Crystal record: GdSmCo17 (R3m)

The starting structure is Materials Project mp-1219295.

Method
VASP relaxed the atoms and the lattice in PBE+U, with PBE PAW potentials (Co, Sm_3, Gd), a 520 eV cutoff, Gaussian smearing of 0.1 eV, U = 6 eV on Gd f and 4×4×4 k-points along the computed cell's own vectors. The spins are collinear and spin–orbit coupling is left out, so no moment has an orbital part. An atom's moment is the part within a sphere round it, so the atoms' moments needn't add up to the cell's. In a test, such moments on V to Ni lay typically 0.2 to 0.4 μB from measured ordered moments. In a test, a search of spin orders like the one below ended with antiparallel spins for three in four known antiferromagnets, and with parallel ones for seven in eight ferromagnets.

Computing times, on virtual CPUs of a shared Intel Xeon server
Method | k-points | Work | Runs | Total CPU time
PBE+U (VASP) | 4×4×4 | 1 cell of 19 atoms, relaxed | 3 | 68 min
A total includes any relaxation, mostly from another method's geometry, and further runs for band edges, spin states, other properties or references, whose cells and meshes can differ.

The 4f electrons of Sm are frozen in the core, as in Sm³⁺, so no computed moment includes theirs. By Hund's rules the free ion has 0.71 μB, from spin and orbit together, and a crystal's field can lower that. The PBE+U formation energy is against the pure elements, each relaxed by the same method, and has no fitted corrections. In a test on known compounds, such values lay typically 0.05 eV per atom from measured enthalpies, and over 0.18 in one case of ten. It doesn't show whether the crystal is stable against other compounds.

Results
Property | Method and value
Net spin moment of the 19-atom cell, without the 4f electrons of Sm | PBE+U gives 17.97 μB
Formation energy | PBE+U gives −0.079 eV/atom
Volume | PBE+U gives 12.78 Å³ per atom

In PBE+U the state given has antiparallel spins that don't cancel, and no gap or one of under 0.1 eV. Its spins started with sizes of 2.5 μB on Co and 7 μB on Gd. The crystal was first relaxed from a start with the spin of Gd opposed to those of the 3d metals, and one other pattern of signs was then tried at that geometry. The first state is the one given. The other had parallel spins, with a net moment of 32.15 μB for this cell, and lay 13 meV per atom of Co or Gd above it. An order that wasn't tried may lie lower. The relaxation kept the symmetry of the atoms and their starting spins. Any distortions of under 0.02 Å were then averaged out.

Structure
The crystal is trigonal (R3m). Its 19-atom cell in JSON:
{"lattice_angstrom": [[4.1654, 2.4049, 4.0391], [-4.1654, 2.4049, 4.0391], [0.0, -4.8098, 4.0391]], "species": ["Co", "Co", "Co", "Co", "Co", "Co", "Co", "Co", "Co", "Co", "Co", "Co", "Co", "Co", "Co", "Co", "Co", "Sm", "Gd"], "fractional": [[0.2867, 0.7133, 0.9997], [0.7133, 0.9997, 0.2867], [0.9997, 0.2867, 0.7133], [0.2867, 0.9997, 0.7133], [0.9997, 0.7133, 0.2867], [0.7133, 0.2867, 0.9997], [0.3446, 0.3446, 0.8507], [0.3446, 0.8507, 0.3446], [0.8507, 0.3446, 0.3446], [0.6557, 0.6557, 0.1497], [0.6557, 0.1497, 0.6557], [0.1497, 0.6557, 0.6557], [0.9995, 0.9995, 0.5002], [0.9995, 0.5002, 0.9995], [0.5002, 0.9995, 0.9995], [0.9037, 0.9037, 0.9037], [0.0962, 0.0962, 0.0962], [0.3447, 0.3447, 0.3447], [0.6557, 0.6557, 0.6557]]}

Spin moments in μB, without the 4f electrons of Sm, in the same order of atoms:
PBE+U: 1.56 1.56 1.56 1.56 1.56 1.56 1.52 1.52 1.52 1.52 1.52 1.52 1.56 1.56 1.56 1.66 1.65 −0.26 −7.06